Cd3Al2SnO8 (Cm)

This crystal was modelled from Cd3Ga2SnO8 (Cm; itself made from InGaZnO4 by substitution) by replacing Ga by Al.

The geometry is from PBE (VASP, 520 eV cutoff) under symmetry constraints. Single-point runs followed with the hybrid PBE0@PBE (GPAW). Values from the machine-learned potential MACE-MPA-0 follow a separate relaxation.

Computing times, on virtual CPUs of a shared server
Method | k-points | One run
PBE (VASP) | 8×4×8 | not given
revTPSS (VASP) | 8×4×8 | not given
PBE0@PBE (GPAW) | 4×3×4 | 23 min on 8 CPUs
MACE-MPA-0 | n/a | under 1 s on 1 CPU
One run is the wall time to compute the 14-atom cell from scratch, at fixed geometry with those k-points, plus any analysis of its bands, orbitals and charges, which differs between methods.

Property | Method and value
Band gap (eV) | PBE gives 0.75, PBE0@PBE gives 2.92
Formation energy (eV/atom) | PBE gives −1.803, MACE-MPA-0 gives −1.964
Volume per atom (Å³) | PBE gives 12.76, MACE-MPA-0 gives 12.74
Bulk modulus (GPa) | MACE-MPA-0 gives 141
Harmonic-mean electron mass (m_e) | PBE gives 0.211

In PBE the gap is indirect; the valence edge is mainly O p.

At 0 K, MACE-MPA-0 finds no imaginary vibration in a supercell of 28 atoms.

The crystal is monoclinic (Cm). Its primitive cell in extended XYZ format, in Å:
14
Lattice="0 3.336 0 -0.703 0 5.8624 9.1426 -1.668 -0.0463" pbc="T T T"
O 8.174 0 0.644
O 1.078 0 1.877
O 3.206 0 0.308
O 4.768 0 2.498
O 7.822 1.668 3.928
O 0.703 1.668 5.183
O 2.715 1.668 3.282
O 4.466 1.668 5.393
Al 2.917 0 2.264
Al 2.623 1.668 5.231
Cd 5.962 0 0.674
Cd 5.674 1.668 3.6
Cd -0.061 1.668 2.949
Sn 0.24 0 -0.001

Al has 5 O at 1.85 to 1.98 Å; Sn has 6 O at 2.06 to 2.17 Å.